Relaxed structures: YMnCo

Biaxial strain was applied to YMnCo in the (001) plane. Positive strain is tensile. Indices refer to the conventional cell of the ordered crystal (Imma). On the tetragonal axes of the simpler crystal in which Mn and Co aren't told apart, (001) is of the type {001}. The atoms and the rest of the lattice relaxed, so that the only stress is the imposed one.

YMnCo (Imma), -2% biaxial strain in the (001) plane, spin-polarized, relaxed in PBEsol:
{"group": "Imma", "cell": {"a": 4.964, "b": 5.094, "c": 7.085}, "sites": [["Co", "4b", 0, 0, 0.5], ["Mn", "4c", 0.25, 0.25, 0.25], ["Y", "4e", 0, 0.25, 0.8737]]}

YMnCo (Imma), -1% biaxial strain in the (001) plane, spin-polarized, relaxed in PBEsol:
{"group": "Imma", "cell": {"a": 5.015, "b": 5.146, "c": 6.999}, "sites": [["Co", "4b", 0, 0, 0.5], ["Mn", "4c", 0.25, 0.25, 0.25], ["Y", "4e", 0, 0.25, 0.8728]]}

YMnCo (Imma), +1% biaxial strain in the (001) plane, spin-polarized, relaxed in PBEsol:
{"group": "Imma", "cell": {"a": 5.116, "b": 5.25, "c": 6.847}, "sites": [["Co", "4b", 0, 0, 0.5], ["Mn", "4c", 0.25, 0.25, 0.25], ["Y", "4e", 0, 0.25, 0.8711]]}

YMnCo (Imma), +2% biaxial strain in the (001) plane, spin-polarized, relaxed in PBEsol:
{"group": "Imma", "cell": {"a": 5.167, "b": 5.302, "c": 6.78}, "sites": [["Co", "4b", 0, 0, 0.5], ["Mn", "4c", 0.25, 0.25, 0.25], ["Y", "4e", 0, 0.25, 0.8702]]}

YMnCo (Imma), +2% biaxial strain in the (001) plane, other dimensions held, spin-polarized, relaxed in PBEsol:
{"group": "Imma", "cell": {"a": 5.167, "b": 5.302, "c": 6.92}, "sites": [["Co", "4b", 0, 0, 0.5], ["Mn", "4c", 0.25, 0.25, 0.25], ["Y", "4e", 0, 0.25, 0.8709]]}
